Relaxed structures: WMoRu6

The amount of Ag in WMoRu6 was varied, by putting it in place of one Ru atom (site 1 of 2) in cells of 24, 16 and 8 atoms. In each cell the atoms and the lattice relaxed.

WMoRu6 (P-6m2), relaxed in r2SCAN (VASP):
{"group": "P-6m2", "cell": {"a": 5.473, "c": 4.339}, "sites": [["Mo", "1b", 0, 0, 0.5], ["Ru", "3j", 0.3328, 0.1664, 0], ["Ru", "3k", 0.5004, 0.0008, 0.5], ["W", "1c", "1/3", "2/3", 0]]}

Ag substituting for Ru (site 1 of 2) in WMoRu6 (P-6m2), 5.56% Ag, relaxed in r2SCAN (VASP):
24
Lattice="5.4909 0 4.3554 -2.7439 4.7445 4.3535 -2.7439 -4.7445 4.3535" pbc="T T T"
Mo 0.001 0.039 2.089
Ru 2.74 0.001 2.186
Ru -1.391 -3.956 4.345
Ru -2.732 3.161 4.349
Ag 0.001 -1.591 4.354
Ru -1.357 0.811 4.354
Ru 1.359 0.811 4.355
W 0.001 3.153 4.354
Ru -2.738 0.001 6.522
Ru 2.746 0.012 6.532
Ru -1.363 2.352 6.503
Ru 1.382 2.366 6.535
Ru 4.111 2.366 6.529
Ru -1.379 -2.392 6.559
Ru 1.378 -2.388 6.558
Mo 0.001 0.039 6.62
Ru 1.38 -3.947 8.701
Ru -0.01 -1.584 8.712
W 2.683 -1.596 8.708
Ru -1.351 0.788 8.717
Ru 1.369 0.798 8.716
W 0.066 3.148 8.709
Mo 0.003 -0.005 10.885
Ru 1.372 2.357 10.859

Ag substituting for Ru (site 1 of 2) in WMoRu6 (P-6m2), 5.56% Ag, relaxed in PBEsol (Quantum ESPRESSO):
24
Lattice="5.4506 0 4.3309 -2.7246 4.7157 4.3301 -2.7246 -4.7157 4.3301" pbc="T T T"
Mo 0.002 0.036 2.087
Ru 2.721 0.001 2.171
Ru -1.379 -3.932 4.323
Ag 0 -1.578 4.33
Ru -1.353 0.81 4.328
Ru 1.354 0.81 4.332
Ru -2.715 3.143 4.324
W 0 3.136 4.33
Ru -1.368 -2.38 6.523
Ru 1.365 -2.376 6.524
Ru -2.72 0.001 6.489
Ru 2.726 0.011 6.496
Ru -1.355 2.336 6.467
Ru 1.372 2.35 6.498
Ru 4.079 2.35 6.493
Mo -0.001 0.036 6.574
Ru 1.367 -3.922 8.656
Ru -0.009 -1.573 8.667
W 2.67 -1.585 8.66
Ru -1.345 0.783 8.668
Ru 1.36 0.793 8.666
W 0.057 3.131 8.662
Mo 0.001 -0.003 10.826
Ru 1.362 2.34 10.798

Ag substituting for Ru (site 1 of 2) in WMoRu6 (P-6m2), 8.33% Ag, relaxed in r2SCAN (VASP):
16
Lattice="5.504 0 0 -2.752 4.7412 0 0 0 8.7218" pbc="T T T"
Ru 1.343 0.798 0
Ru 4.16 0.798 0
W 0 3.108 0
Ag 2.752 3.145 0
Ru 2.752 0.006 2.16
Ru 1.378 2.354 2.212
Ru 4.126 2.354 2.212
Mo 0 0.034 2.272
Ru 1.374 0.807 4.361
Ru 4.13 0.807 4.361
W 0 3.155 4.361
Ru 2.752 3.172 4.361
Mo 0 0.034 6.45
Ru 1.378 2.354 6.51
Ru 4.126 2.354 6.51
Ru 2.752 0.006 6.562

Ag substituting for Ru (site 1 of 2) in WMoRu6 (P-6m2), 8.33% Ag, relaxed in PBEsol (Quantum ESPRESSO):
16
Lattice="5.4614 0 0 -2.7307 4.7131 0 0 0 8.6756" pbc="T T T"
Ru 1.339 0.794 0
Ru 4.122 0.794 0
W 0 3.101 0
Ag 2.731 3.13 0
Ru 2.731 0.008 2.154
Ru 1.367 2.336 2.201
Ru 4.094 2.336 2.201
Mo 0 0.031 2.251
Ru 1.363 0.804 4.338
Ru 4.098 0.804 4.338
W 0 3.137 4.338
Ru 2.731 3.151 4.338
Mo 0 0.031 6.424
Ru 2.731 0.008 6.521
Ru 1.367 2.336 6.475
Ru 4.094 2.336 6.475

Ag substituting for Ru (site 1 of 2) in WMoRu6 (P-6m2), 16.7% Ag, relaxed in r2SCAN (VASP):
8
Lattice="0 0 4.3791 5.546 0 0 -2.773 4.7366 0" pbc="T T T"
Ru 1.374 0.791 0
Ru 4.172 0.791 0
W 0 3.119 0
Ag 2.773 3.149 0
Ru 2.773 0.007 2.19
Mo 0 0.096 2.19
Ru 1.388 2.339 2.19
Ru 4.158 2.339 2.19

Ag substituting for Ru (site 1 of 2) in WMoRu6 (P-6m2), 16.7% Ag, relaxed in PBEsol (Quantum ESPRESSO):
8
Lattice="0 0 4.3538 5.4986 0 0 -2.7493 4.7121 0" pbc="T T T"
Ru 1.366 0.79 0
Ru 4.132 0.79 0
W 0 3.108 0
Ag 2.749 3.138 0
Ru 2.749 0.007 2.177
Mo 0 0.087 2.177
Ru 1.375 2.323 2.177
Ru 4.124 2.323 2.177
